Relaxed structures: MgZn3O4

One point defect at a time was put into MgZn3O4: O vacancy (site 2 of 4); Zn vacancy (site 1 of 3). The perfect cell has 32 atoms. Its lattice was held, and the atoms relaxed.

A neutral O vacancy (site 2 of 4) in MgZn3O4 (P3m1), 32-atom cell, relaxed in PBE (VASP):
{"group": "P3m1", "cell": {"a": 6.585, "c": 10.52}, "sites": [["Mg", "1a", 0, 0, 0.2475], ["Mg", "3d", 0.5024, 0.0047, 0.2436], ["O", "1a", 0, 0, 0.4375], ["O", "1a", 0, 0, 0.9397], ["O", "1b", "1/3", "2/3", 0.6875], ["O", "3d", 0.0009, 0.5005, 0.4328], ["O", "3d", 0.0061, 0.503, 0.9447], ["O", "3d", 0.332, 0.166, 0.1918], ["O", "3d", 0.3354, 0.1677, 0.6899], ["Zn", "1a", 0, 0, 0.7479], ["Zn", "1b", "1/3", "2/3", 0.0306], ["Zn", "1b", "1/3", "2/3", 0.4975], ["Zn", "3d", 0.0032, 0.5016, 0.7533], ["Zn", "3d", 0.3329, 0.1665, 0.999], ["Zn", "3d", 0.3342, 0.1671, 0.4987]]}

A neutral Zn vacancy (site 1 of 3) in MgZn3O4 (P3m1), 32-atom cell, spin-polarized, relaxed in PBE (VASP):
{"group": "P3m1", "cell": {"a": 6.585, "c": 10.52}, "sites": [["Mg", "1c", "2/3", "1/3", 0.2466], ["Mg", "3d", 0.1674, 0.3348, 0.2455], ["O", "1a", 0, 0, 0.221], ["O", "1a", 0, 0, 0.6857], ["O", "1c", "2/3", "1/3", 0.4374], ["O", "1c", "2/3", "1/3", 0.9419], ["O", "3d", 0.1692, 0.3384, 0.4384], ["O", "3d", 0.1794, 0.3588, 0.9374], ["O", "3d", 0.5003, 0.0005, 0.6902], ["O", "3d", 0.5003, 0.0007, 0.1918], ["Zn", "1a", 0, 0, 0.4891], ["Zn", "1c", "2/3", "1/3", 0.7498], ["Zn", "3d", 0.1646, 0.3293, 0.7516], ["Zn", "3d", 0.5002, 0.0004, 0.4994], ["Zn", "3d", 0.5004, 0.0009, 0.002]]}
